Relaxed structures: Ag2ZnSiS2Te2

In Ag2ZnSiS2Te2, a fraction x of the Te atoms was replaced by Se. Every composition used one cell of 8 atoms with 2 of these sites, and the atoms and the lattice relaxed.

Ag2ZnSiS2TeSe (P1), relaxed in PBEsol:
8
Lattice="-2.7648 -6.6427 0.192 2.7017 -6.6133 0.2699 0.0824 2.394 4.9518" pbc="T T T"
Zn -0.071 -6.667 0.235
Te 1.454 -4.622 0.885
Ag -0.166 -2.504 1.61
S -1.436 -7.183 2.101
Si -2.6 -5.47 2.726
S -1.381 -3.822 3.349
Ag 0.151 -8.239 3.711
Se 1.495 -6.152 4.525

Ag2ZnSiS2TeSe (P1), relaxed in r2SCAN:
8
Lattice="-2.7791 -6.7698 0.2507 2.7214 -6.7433 0.319 0.0728 2.4005 4.962" pbc="T T T"
Te 1.464 -4.742 0.94
Ag -0.16 -2.57 1.649
S -1.454 -7.298 2.166
Si -2.619 -5.597 2.79
S -1.405 -3.95 3.404
Ag 0.15 -8.43 3.807
Se 1.511 -6.278 4.574
Zn 0.002 -4.398 5.246
